ZnYGaSe2STe (P1)

This crystal was modelled from ZnInGaSe3Te (P1) by replacing 33.3% of the Se by S in an ordered pattern, then replacing In by Y.

Our DFT code relaxed the cell in PBEsol, with our DFT code's soft PAW datasets, plane waves to 420 eV, Gaussian smearing of 0.02 eV. That geometry also served for the hybrid HSE06 (VASP). A copy was also relaxed with r2SCAN (our DFT code).

Computing times, on virtual CPUs of a shared AMD EPYC server
Method | k-points | One run
PBEsol (our DFT code) | 5×5×5 | 79 s on 1 CPU
r2SCAN (our DFT code) | 5×5×5 | 65 s on 1 CPU
TASK (VASP) | 5×5×5 | not given
HSE06 (VASP) | 3×3×3 | not given
One run is the wall time to compute the 7-atom cell from scratch, at fixed geometry with those k-points, plus any analysis of its bands, orbitals and charges, which differs between methods.

An atom moved by 0.9 Å as the cell relaxed, so its bonds may not be those that it was built with. The cell's proportions changed by 51% as it relaxed. Spin-orbit coupling is left out of the properties listed below, though the crystal holds Te. The formation energy's elemental references include the S8 molecule. A review of the runs doubts the band gap, volume per atom and mean static permittivity from r2SCAN (our DFT code), as this method may have relaxed the cell to another structure than the given one.

data_ZnYGaSe2STe
_symmetry_space_group_name_H-M 'P1'
_symmetry_Int_Tables_number 1
_cell_length_a 6.035
_cell_length_b 6.249
_cell_length_c 6.301
_cell_angle_alpha 117.59
_cell_angle_beta 115.26
_cell_angle_gamma 92.31
loop_
_atom_site_label
_atom_site_fract_x
_atom_site_fract_y
_atom_site_fract_z
Zn1 0.9979 0.0031 0.9905
Ga1 0.2219 0.7451 0.4845
S1 0.8804 0.6842 0.544
Se1 0.0903 0.4034 0.0185
Se2 0.3167 0.1013 0.4504
Y1 0.58 0.3914 0.0149
Te1 0.5737 0.8779 0.9821

Method | Band gap (eV) | Formation energy (eV/atom) | Volume per atom (Å³) | Mean static permittivity
PBEsol | 1.27 | −0.889 | 25.98 | n/a
HSE06 | 2.13 | n/a | n/a | n/a
r2SCAN | 2.42 | −1.094 | 27.80 | 13.4

In PBEsol the gap is direct; the valence edge is mainly Se p and Te p; the conduction edge is mainly Y d. Local-orbital rev-vdW-DF2 in the program CP2K has no result, as it failed a test of convergence. Local-orbital optB88-vdW in the program SIESTA has no result, as its relaxation didn't settle in 14 steps.

At 0 K, PBEsol finds no imaginary vibration at the zone centre.